Relaxed structures: Ba2GeO4

In Ba2GeO4, every Ge atom was replaced by Zr, Hf or Pb. Each began in the structure of Ba2GeO4, and the atoms and the lattice relaxed within its symmetry.

Ba2GeO4 (I4/mmm), relaxed in LDA (GPAW):
{"group": "I4/mmm", "cell": {"a": 3.946, "c": 12.866}, "sites": [["Ba", "4e", 0, 0, 0.3556], ["Ge", "2a", 0, 0, 0], ["O", "4c", 0, 0.5, 0], ["O", "4e", 0, 0, 0.1456]]}

Ba2GeO4 (I4/mmm), relaxed in rev-vdW-DF2 (CP2K):
{"group": "I4/mmm", "cell": {"a": 4.038, "c": 13.075}, "sites": [["Ba", "4e", 0, 0, 0.3562], ["Ge", "2a", 0, 0, 0], ["O", "4c", 0, 0.5, 0], ["O", "4e", 0, 0, 0.1457]]}

Ba2ZrO4 (I4/mmm), relaxed in rev-vdW-DF2 (CP2K):
{"group": "I4/mmm", "cell": {"a": 4.21, "c": 13.538}, "sites": [["Ba", "4e", 0, 0, 0.3527], ["O", "4c", 0, 0.5, 0], ["O", "4e", 0, 0, 0.1576], ["Zr", "2a", 0, 0, 0]]}

Ba2HfO4 (I4/mmm), relaxed in rev-vdW-DF2 (CP2K):
{"group": "I4/mmm", "cell": {"a": 4.154, "c": 13.533}, "sites": [["Ba", "4e", 0, 0, 0.3524], ["Hf", "2a", 0, 0, 0], ["O", "4c", 0, 0.5, 0], ["O", "4e", 0, 0, 0.1553]]}

Ba2PbO4 (I4/mmm), relaxed in PBEsol (our DFT code):
{"group": "I4/mmm", "cell": {"a": 4.317, "c": 13.122}, "sites": [["Ba", "4e", 0, 0, 0.3557], ["O", "4c", 0, 0.5, 0], ["O", "4e", 0, 0, 0.1643], ["Pb", "2a", 0, 0, 0]]}

Ba2PbO4 (I4/mmm), relaxed in LDA (GPAW):
{"group": "I4/mmm", "cell": {"a": 4.26, "c": 13.107}, "sites": [["Ba", "4e", 0, 0, 0.3557], ["O", "4c", 0, 0.5, 0], ["O", "4e", 0, 0, 0.1629], ["Pb", "2a", 0, 0, 0]]}

Ba2PbO4 (I4/mmm), relaxed in rev-vdW-DF2 (CP2K):
{"group": "I4/mmm", "cell": {"a": 4.364, "c": 13.4}, "sites": [["Ba", "4e", 0, 0, 0.3552], ["O", "4c", 0, 0.5, 0], ["O", "4e", 0, 0, 0.164], ["Pb", "2a", 0, 0, 0]]}

Ba2HfO4 (I4/mmm), held on the lattice of Ba2GeO4, relaxed in r2SCAN (our DFT code):
{"group": "I4/mmm", "cell": {"a": 3.993, "c": 13.045}, "sites": [["Ba", "4e", 0, 0, 0.3507], ["Hf", "2a", 0, 0, 0], ["O", "4c", 0, 0.5, 0], ["O", "4e", 0, 0, 0.1593]]}

Ba2HfO4 (I4/mmm), held on the lattice of Ba2GeO4, relaxed in PBEsol (our DFT code):
{"group": "I4/mmm", "cell": {"a": 3.978, "c": 12.918}, "sites": [["Ba", "4e", 0, 0, 0.3513], ["Hf", "2a", 0, 0, 0], ["O", "4c", 0, 0.5, 0], ["O", "4e", 0, 0, 0.1604]]}

Ba2HfO4 (I4/mmm), held on the lattice of Ba2GeO4, relaxed in LDA (GPAW):
{"group": "I4/mmm", "cell": {"a": 3.946, "c": 12.866}, "sites": [["Ba", "4e", 0, 0, 0.3516], ["Hf", "2a", 0, 0, 0], ["O", "4c", 0, 0.5, 0], ["O", "4e", 0, 0, 0.1598]]}

Ba2HfO4 (I4/mmm), held on the lattice of Ba2GeO4, relaxed in rev-vdW-DF2 (CP2K):
{"group": "I4/mmm", "cell": {"a": 4.038, "c": 13.076}, "sites": [["Ba", "4e", 0, 0, 0.3515], ["Hf", "2a", 0, 0, 0], ["O", "4c", 0, 0.5, 0], ["O", "4e", 0, 0, 0.1583]]}
